Magnetic moments of Sr2La2V4O11 (P1)

The starting structure is that of Ba2Nd2Fe4O11 (Cmmm), with Fe replaced by V, Nd replaced by La, and Ba replaced by Sr.

Method
VASP relaxed the atoms and the lattice in PBE+U, with PBE PAW potentials (O, V_pv, Sr_sv, La), a 520 eV cutoff, Gaussian smearing of 0.05 eV, U = 3.25 eV on V d and 3×3×6 k-points along the computed cell's own vectors. r2SCAN was run once at that geometry, with no U, from the same starting spins. The spins are collinear and spin–orbit coupling is left out, so no moment has an orbital part. An atom's moment is the part within a sphere round it, so the atoms' moments needn't add up to the cell's. In a test, such moments on V to Ni lay typically 0.2 to 0.4 μB from measured ordered moments. In a test, a search of spin orders like the one below ended with antiparallel spins for three in four known antiferromagnets, and with parallel ones for seven in eight ferromagnets.

Computing times, on virtual CPUs of a shared server
Method | k-points | Work | Runs | Total CPU time
PBE+U (VASP) | 3×3×6 | 1 cell of 19 atoms, relaxed | 34 | 23 h
r2SCAN (VASP) | 3×3×6 | 1 cell of 19 atoms, fixed geometry | 1 | 4.9 h
A total includes any relaxation, mostly from another method's geometry, and further runs for band edges, spin states, other properties or references, whose cells and meshes can differ.

The PBE+U formation energy is against the pure elements, each relaxed by the same method but with no U on V. It includes the fitted corrections of Wang et al. (2021) that the Materials Project uses: −0.687 eV for each O and −1.700 eV for each V. In a test on known compounds, such values lay typically 0.05 eV per atom from measured enthalpies, and over 0.18 in one case of ten. It doesn't show whether the crystal is stable against other compounds.

Structure
The crystal is triclinic, P1 (No. 1), with a = 3.945 Å, b = 8.116 Å, c = 8.738 Å, α = 63.6°, β = 89.9°, γ = 90.0°. These and the sites are of the conventional cell, and the computed one has 19 atoms.

Element | Site | Position | Spin moment in PBE+U (μB) | Spin moment in r2SCAN (μB)
O | 1a | 0.0055, 0.3720, 0.7512 | 0.00 | 0.00
O | 1a | 0.0048, 0.8615, 0.8097 | −0.02 | −0.02
O | 1a | 0.0021, 0.6298, 0.2471 | −0.01 | −0.01
O | 1a | 0.0021, 0.1400, 0.1961 | 0.01 | 0.01
O | 1a | 0.5036, 0.1106, 0.7975 | −0.01 | −0.01
O | 1a | 0.5018, 0.9069, 0.1778 | −0.01 | −0.02
O | 1a | 0.5013, 0.3767, 0.2387 | 0.00 | 0.03
O | 1a | 0.5022, 0.6278, 0.7572 | 0.00 | 0.04
O | 1a | 0.9970, 0.2265, 0.5029 | 0.01 | 0.01
O | 1a | 0.9963, 0.7898, 0.4935 | 0.01 | 0.00
O | 1a | 0.9992, 0.5004, 0.9986 | 0.01 | 0.01
V | 1a | 0.0060, 0.1219, 0.7545 | 1.82 | 1.70
V | 1a | 0.0019, 0.8697, 0.2482 | 1.81 | 1.69
V | 1a | 0.0023, 0.3673, 0.2522 | −1.81 | −1.71
V | 1a | 0.0034, 0.6332, 0.7450 | −1.82 | −1.76
Sr | 1a | 0.5161, 0.4775, 0.5115 | 0.00 | 0.00
Sr | 1a | 0.4954, 0.0032, 0.4934 | 0.00 | 0.00
La | 1a | 0.5023, 0.2702, 0.9968 | 0.00 | 0.00
La | 1a | 0.5041, 0.7206, 0.0066 | 0.00 | 0.00

Results
Property | Method and value
Net spin moment of the 19-atom cell | PBE+U gives 0.00 μB, r2SCAN gives 0.00 μB
Formation energy | PBE+U gives −3.012 eV/atom
Volume | PBE+U gives 13.19 Å³ per atom

In PBE+U the state given has antiparallel spins that cancel, and a gap at the computed k-points. Its spins started with sizes of 3 μB on V. The crystal was first relaxed from a start with parallel spins, and two other patterns of signs were then tried at that geometry. The lower lay 31 meV per atom of V below the first state, so it was relaxed in its turn and was taken further. The first had parallel spins, with a net moment of 8.00 μB for this cell. An order that wasn't tried may lie lower. While the symmetry was kept, the lowest of these states had partly filled d levels and no gap. So it was relaxed again with no symmetry, which lets the d orbitals fill otherwise. That lowered it by 18 meV per atom, and gave the structure and values here. The orders weren't compared again. Any distortions of under 0.02 Å were then averaged out. The crystal started in the space group Cmmm and ended in P1. That change may belong to this one state at 0 K, and need not be seen in a sample.